Relaxed structures: GeSiO4

In GeSiO4, one O atom in 16 (next to 1 Ge and 2 Si) was replaced by H or Br. All runs used one cell of 24 atoms, in which the atoms and the lattice relaxed.

H substituting for O (next to 1 Ge and 2 Si) in GeSiO4 (Cmmm), 1 in 16, relaxed in r2SCAN:
{"group": "Imm2", "cell": {"a": 6.028, "b": 11.242, "c": 6.154}, "sites": [["Ge", "2a", 0, 0, 0.5004], ["Ge", "2b", 0, 0.5, 0.4971], ["Ge", "4d", 0, 0.2504, 0.4969], ["H", "2b", 0, 0.5, 0.1917], ["O", "2a", 0, 0, 0.1877], ["O", "2a", 0, 0, 0.8154], ["O", "2b", 0, 0.5, 0.8199], ["O", "4d", 0, 0.2502, 0.8101], ["O", "4d", 0, 0.2525, 0.186], ["O", "8e", 0.2051, 0.1232, 0.5032], ["O", "8e", 0.2098, 0.3691, 0.5039], ["Si", "4d", 0, 0.1253, 0.0014], ["Si", "4d", 0, 0.3701, 0.9855]]}

H substituting for O (next to 1 Ge and 2 Si) in GeSiO4 (Cmmm), 1 in 16, relaxed in PBEsol:
{"group": "Imm2", "cell": {"a": 6.047, "b": 11.298, "c": 6.171}, "sites": [["Ge", "2a", 0, 0, 0.4998], ["Ge", "2b", 0, 0.5, 0.4965], ["Ge", "4d", 0, 0.2504, 0.4968], ["H", "2b", 0, 0.5, 0.1958], ["O", "2a", 0, 0, 0.1868], ["O", "2a", 0, 0, 0.8154], ["O", "2b", 0, 0.5, 0.8226], ["O", "4d", 0, 0.2501, 0.8102], ["O", "4d", 0, 0.2519, 0.185], ["O", "8e", 0.2054, 0.1232, 0.5036], ["O", "8e", 0.2095, 0.3696, 0.5029], ["Si", "4d", 0, 0.1252, 0.0007], ["Si", "4d", 0, 0.3697, 0.9859]]}

Br substituting for O (next to 1 Ge and 2 Si) in GeSiO4 (Cmmm), 1 in 16, spin-polarized, relaxed in r2SCAN:
{"group": "Imm2", "cell": {"a": 5.994, "b": 11.32, "c": 7.09}, "sites": [["Br", "2b", 0, 0.5, 0.205], ["Ge", "2a", 0, 0, 0.4627], ["Ge", "2b", 0, 0.5, 0.5839], ["Ge", "4d", 0, 0.258, 0.4354], ["O", "2a", 0, 0, 0.1913], ["O", "2a", 0, 0, 0.8643], ["O", "2b", 0, 0.5, 0.834], ["O", "4d", 0, 0.2282, 0.8436], ["O", "4d", 0, 0.2502, 0.1762], ["O", "8e", 0.1951, 0.376, 0.5268], ["O", "8e", 0.2064, 0.1398, 0.4686], ["Si", "4d", 0, 0.1173, 0.0074], ["Si", "4d", 0, 0.3491, 0.9762]]}

Br substituting for O (next to 1 Ge and 2 Si) in GeSiO4 (Cmmm), 1 in 16, spin-polarized, relaxed in PBEsol:
{"group": "Imm2", "cell": {"a": 6.023, "b": 11.361, "c": 7.052}, "sites": [["Br", "2b", 0, 0.5, 0.7925], ["Ge", "2a", 0, 0, 0.534], ["Ge", "2b", 0, 0.5, 0.4172], ["Ge", "4d", 0, 0.2574, 0.5622], ["O", "2a", 0, 0, 0.145], ["O", "2a", 0, 0, 0.8145], ["O", "2b", 0, 0.5, 0.1639], ["O", "4d", 0, 0.2296, 0.1592], ["O", "4d", 0, 0.2494, 0.8241], ["O", "8e", 0.196, 0.376, 0.4743], ["O", "8e", 0.2059, 0.1385, 0.5272], ["Si", "4d", 0, 0.1171, 0.9955], ["Si", "4d", 0, 0.3497, 0.0224]]}
